Relaxed structures: Sn2S3Te

In Sn2S3Te, one Sn atom in 8 (next to 3 S and 3 Te) was replaced by Al or Ge. All runs used one cell of 24 atoms, in which the atoms and the lattice relaxed.

Al substituting for Sn (next to 3 S and 3 Te) in Sn2S3Te (P3m1), 1 in 8, relaxed in r2SCAN+D3(BJ) (VASP):
{"group": "P3m1", "cell": {"a": 7.403, "c": 12.513}, "sites": [["Al", "1a", 0, 0, 0.0869], ["S", "1a", 0, 0, 0.7507], ["S", "1c", "2/3", "1/3", 0.5188], ["S", "1c", "2/3", "1/3", 0.9875], ["S", "3d", 0.1608, 0.3216, 0.9913], ["S", "3d", 0.1668, 0.3336, 0.5194], ["S", "3d", 0.5001, 0.0002, 0.7511], ["Sn", "1b", "1/3", "2/3", 0.6362], ["Sn", "3d", 0.0003, 0.5002, 0.1022], ["Sn", "3d", 0.3337, 0.1669, 0.6356], ["Te", "1b", "1/3", "2/3", 0.2612], ["Te", "3d", 0.3063, 0.1531, 0.2533]]}

Al substituting for Sn (next to 3 S and 3 Te) in Sn2S3Te (P3m1), 1 in 8, relaxed in rev-vdW-DF2 (VASP):
{"group": "P3m1", "cell": {"a": 7.439, "c": 12.432}, "sites": [["Al", "1a", 0, 0, 0.0825], ["S", "1a", 0, 0, 0.7543], ["S", "1c", "2/3", "1/3", 0.516], ["S", "1c", "2/3", "1/3", 0.9835], ["S", "3d", 0.1605, 0.321, 0.9871], ["S", "3d", 0.1667, 0.3335, 0.5171], ["S", "3d", 0.5003, 0.0006, 0.7546], ["Sn", "1b", "1/3", "2/3", 0.6371], ["Sn", "3d", 0.0002, 0.5001, 0.1012], ["Sn", "3d", 0.3339, 0.1669, 0.6362], ["Te", "1b", "1/3", "2/3", 0.2669], ["Te", "3d", 0.3001, 0.1501, 0.2569]]}

Al substituting for Sn (next to 3 S and 3 Te) in Sn2S3Te (P3m1), 1 in 8, relaxed in LDA (CP2K):
{"group": "P3m1", "cell": {"a": 7.333, "c": 12.051}, "sites": [["Al", "1a", 0, 0, 0.084], ["S", "1a", 0, 0, 0.758], ["S", "1c", "2/3", "1/3", 0.516], ["S", "1c", "2/3", "1/3", 0.9798], ["S", "3d", 0.1602, 0.3204, 0.9833], ["S", "3d", 0.1668, 0.3336, 0.5171], ["S", "3d", 0.5003, 0.0006, 0.7585], ["Sn", "1b", "1/3", "2/3", 0.6391], ["Sn", "3d", 0.0007, 0.5004, 0.0984], ["Sn", "3d", 0.334, 0.167, 0.6381], ["Te", "1b", "1/3", "2/3", 0.2657], ["Te", "3d", 0.3058, 0.1529, 0.257]]}

Ge substituting for Sn (next to 3 S and 3 Te) in Sn2S3Te (P3m1), 1 in 8, relaxed in r2SCAN+D3(BJ) (VASP):
{"group": "P3m1", "cell": {"a": 7.448, "c": 12.404}, "sites": [["Ge", "1a", 0, 0, 0.1106], ["S", "1a", 0, 0, 0.7506], ["S", "1c", "2/3", "1/3", 0.5186], ["S", "1c", "2/3", "1/3", 0.9838], ["S", "3d", 0.0004, 0.5002, 0.7511], ["S", "3d", 0.1608, 0.3216, 0.9903], ["S", "3d", 0.1667, 0.3335, 0.5183], ["Sn", "1b", "1/3", "2/3", 0.6354], ["Sn", "3d", 0.0006, 0.5003, 0.0993], ["Sn", "3d", 0.3333, 0.1666, 0.6353], ["Te", "1b", "1/3", "2/3", 0.2558], ["Te", "3d", 0.3318, 0.1659, 0.2541]]}

Ge substituting for Sn (next to 3 S and 3 Te) in Sn2S3Te (P3m1), 1 in 8, relaxed in rev-vdW-DF2 (VASP):
{"group": "P3m1", "cell": {"a": 7.452, "c": 12.385}, "sites": [["Ge", "1a", 0, 0, 0.0949], ["S", "1a", 0, 0, 0.7549], ["S", "1c", "2/3", "1/3", 0.5164], ["S", "1c", "2/3", "1/3", 0.98], ["S", "3d", 0.0003, 0.5001, 0.7553], ["S", "3d", 0.1637, 0.3273, 0.9831], ["S", "3d", 0.1667, 0.3335, 0.5168], ["Sn", "1b", "1/3", "2/3", 0.6371], ["Sn", "3d", 0.3337, 0.1668, 0.6367], ["Sn", "3d", 0.5001, 0.0002, 0.0984], ["Te", "1b", "1/3", "2/3", 0.265], ["Te", "3d", 0.319, 0.1595, 0.2601]]}

Ge substituting for Sn (next to 3 S and 3 Te) in Sn2S3Te (P3m1), 1 in 8, relaxed in LDA (CP2K):
{"group": "P3m1", "cell": {"a": 7.366, "c": 11.929}, "sites": [["Ge", "1a", 0, 0, 0.1013], ["S", "1a", 0, 0, 0.7593], ["S", "1c", "2/3", "1/3", 0.5165], ["S", "1c", "2/3", "1/3", 0.9743], ["S", "3d", 0.0008, 0.5004, 0.7599], ["S", "3d", 0.1593, 0.3186, 0.9808], ["S", "3d", 0.1668, 0.3336, 0.5163], ["Sn", "1b", "1/3", "2/3", 0.6389], ["Sn", "3d", 0.3334, 0.1667, 0.6389], ["Sn", "3d", 0.5002, 0.0004, 0.0952], ["Te", "1b", "1/3", "2/3", 0.2611], ["Te", "3d", 0.3276, 0.1638, 0.2584]]}
